Monoclinic Ge3Si11 from first principles

The starting structure is that of Si (Fd-3m), with 3/14 of the Si replaced by Ge in one ordered arrangement.

Method
We optimised the atoms and lattice with plane-wave r2SCAN in VASP, keeping the symmetry. For comparison we relaxed it with the machine-learned potential SevenNet-l3i5.

Computing times, on virtual CPUs of a shared AMD EPYC server
Method | k-points | One run
r2SCAN (VASP) | 7×7×3 | not given
r2SCAN (GPAW) | 7×7×3 | 17 min on 8 CPUs
TASK (GPAW) | 7×7×3 | 17 min on 4 CPUs
TASK (GPAW, second run) | 7×7×3 | 21 min on 4 CPUs
HSE06 (VASP) | 4×4×2 | not given
SevenNet-l3i5 | n/a | under 1 s on 1 CPU
One run is the wall time to compute the 14-atom cell from scratch, at fixed geometry with those k-points, plus any analysis of its bands, orbitals and charges, which differs between methods. Semilocal runs correct the energies, forces and stresses of HSE06 (VASP) for a coarse k-mesh, and a single run's time leaves them out.

Structure
The crystal is monoclinic (Cm). Its primitive cell in extended XYZ format, in Å:
14
Lattice="0 -3.8799 0 -8.4476 1.9399 -0.002 3.5548 0 -8.8027" pbc="T T T"
Si -0.408 -1.94 -7.829
Si 0.898 0 -8.169
Si -2.653 0 -5.357
Si -1.334 -1.94 -5.665
Si -3.53 0 -3.172
Si -7.129 0 -0.267
Si -5.777 -1.94 -6.61
Si -4.453 0 -6.891
Si 0.439 -1.94 -4.115
Si 1.743 0 -4.443
Si -1.814 0 -1.567
Ge -4.893 -1.94 -2.874
Ge -5.777 -1.94 -0.591
Ge -0.45 -1.94 -1.881

Properties
Method | Formation energy (eV/atom) | Bulk modulus (GPa)
r2SCAN | 0.007 | n/a
SevenNet-l3i5 | 0.009 | 86

Stability
At 0 K, SevenNet-l3i5 finds no imaginary vibration in a supercell of 28 atoms.